Relaxed structures: Os2P2NCl

A uniaxial stress strained Os2P2NCl along [010]. Positive strain is tensile. Indices refer to the conventional cell of the ordered crystal (Pc). The atoms and the rest of the lattice relaxed, so that the only stress is the imposed one.

Os2P2NCl (Pc), -0.75% uniaxial strain along [010], relaxed in LDA (VASP):
{"group": "Pc", "cell": {"a": 5.576, "b": 5.556, "c": 5.602, "beta": 110.09}, "sites": [["Cl", "2a", 0.347, 0.375, 0.1931], ["N", "2a", 0.6716, 0.1406, 0.7975], ["Os", "2a", 0.2863, 0.2336, 0.7858], ["Os", "2a", 0.7292, 0.2378, 0.1983], ["P", "2a", 0.1337, 0.1085, 0.3785], ["P", "2a", 0.8321, 0.3469, 0.6468]]}

Os2P2NCl (Pc), -1.5% uniaxial strain along [010], relaxed in LDA (VASP):
{"group": "Pc", "cell": {"a": 5.587, "b": 5.514, "c": 5.611, "beta": 110.14}, "sites": [["Cl", "2a", 0.3475, 0.374, 0.193], ["N", "2a", 0.6715, 0.1407, 0.7976], ["Os", "2a", 0.2862, 0.234, 0.7858], ["Os", "2a", 0.7291, 0.2375, 0.1982], ["P", "2a", 0.1336, 0.1098, 0.3786], ["P", "2a", 0.8321, 0.3469, 0.6468]]}

Os2P2NCl (Pc), -2.25% uniaxial strain along [010], relaxed in LDA (VASP):
{"group": "Pc", "cell": {"a": 5.599, "b": 5.472, "c": 5.62, "beta": 110.18}, "sites": [["Cl", "2a", 0.3479, 0.3729, 0.1928], ["N", "2a", 0.6713, 0.1409, 0.7977], ["Os", "2a", 0.2861, 0.2344, 0.7858], ["Os", "2a", 0.7291, 0.2372, 0.198], ["P", "2a", 0.1333, 0.1111, 0.3788], ["P", "2a", 0.8322, 0.3468, 0.6468]]}

Os2P2NCl (Pc), -2.25% uniaxial strain along [010], other dimensions held, relaxed in LDA (VASP):
{"group": "Pc", "cell": {"a": 5.567, "b": 5.472, "c": 5.592, "beta": 110.04}, "sites": [["Cl", "2a", 0.3471, 0.3727, 0.1937], ["N", "2a", 0.6716, 0.1409, 0.7975], ["Os", "2a", 0.2861, 0.2348, 0.786], ["Os", "2a", 0.7289, 0.2372, 0.1977], ["P", "2a", 0.1339, 0.1111, 0.3785], ["P", "2a", 0.8323, 0.3472, 0.6466]]}
